Relaxed structures: Cd6STe5

In Cd6STe5, every S atom was replaced by O or Se. Each began in the structure of Cd6STe5, and the atoms and the lattice relaxed within its symmetry.

Cd6STe5 (P3m1), relaxed in HSE06 (VASP):
{"group": "P3m1", "cell": {"a": 4.566, "c": 22.404}, "sites": [["Cd", "1a", 0, 0, 0.1591], ["Cd", "1a", 0, 0, 0.5026], ["Cd", "1a", 0, 0, 0.8463], ["Cd", "1c", "2/3", "1/3", 0.3309], ["Cd", "1c", "2/3", "1/3", 0.6743], ["Cd", "1c", "2/3", "1/3", 0.9875], ["S", "1a", 0, 0, 0.9602], ["Te", "1a", 0, 0, 0.2861], ["Te", "1a", 0, 0, 0.6295], ["Te", "1c", "2/3", "1/3", 0.1146], ["Te", "1c", "2/3", "1/3", 0.4578], ["Te", "1c", "2/3", "1/3", 0.8011]]}

Cd6OTe5 (P3m1), unstable to distortion according to a learned potential, relaxed in PBEsol (VASP):
{"group": "P3m1", "cell": {"a": 4.476, "c": 21.53}, "sites": [["Cd", "1a", 0, 0, 0.1484], ["Cd", "1a", 0, 0, 0.5054], ["Cd", "1a", 0, 0, 0.8625], ["Cd", "1c", "2/3", "1/3", 0.327], ["Cd", "1c", "2/3", "1/3", 0.6834], ["Cd", "1c", "2/3", "1/3", 0.9727], ["O", "1a", 0, 0, 0.9616], ["Te", "1a", 0, 0, 0.2792], ["Te", "1a", 0, 0, 0.636], ["Te", "1c", "2/3", "1/3", 0.1022], ["Te", "1c", "2/3", "1/3", 0.4576], ["Te", "1c", "2/3", "1/3", 0.8141]]}

Cd6OTe5 (P3m1), unstable to distortion according to a learned potential, relaxed in r2SCAN (VASP):
{"group": "P3m1", "cell": {"a": 4.517, "c": 21.731}, "sites": [["Cd", "1a", 0, 0, 0.1483], ["Cd", "1a", 0, 0, 0.5052], ["Cd", "1a", 0, 0, 0.8625], ["Cd", "1c", "2/3", "1/3", 0.3269], ["Cd", "1c", "2/3", "1/3", 0.6834], ["Cd", "1c", "2/3", "1/3", 0.9733], ["O", "1a", 0, 0, 0.9609], ["Te", "1a", 0, 0, 0.2793], ["Te", "1a", 0, 0, 0.636], ["Te", "1c", "2/3", "1/3", 0.1023], ["Te", "1c", "2/3", "1/3", 0.4576], ["Te", "1c", "2/3", "1/3", 0.8142]]}

Cd6SeTe5 (P3m1), relaxed in HSE06 (VASP):
{"group": "P3m1", "cell": {"a": 4.593, "c": 22.554}, "sites": [["Cd", "1a", 0, 0, 0.162], ["Cd", "1a", 0, 0, 0.5017], ["Cd", "1a", 0, 0, 0.8414], ["Cd", "1c", "2/3", "1/3", 0.3318], ["Cd", "1c", "2/3", "1/3", 0.6715], ["Cd", "1c", "2/3", "1/3", 0.992], ["Se", "1a", 0, 0, 0.9597], ["Te", "1a", 0, 0, 0.2881], ["Te", "1a", 0, 0, 0.6278], ["Te", "1c", "2/3", "1/3", 0.1184], ["Te", "1c", "2/3", "1/3", 0.458], ["Te", "1c", "2/3", "1/3", 0.7976]]}
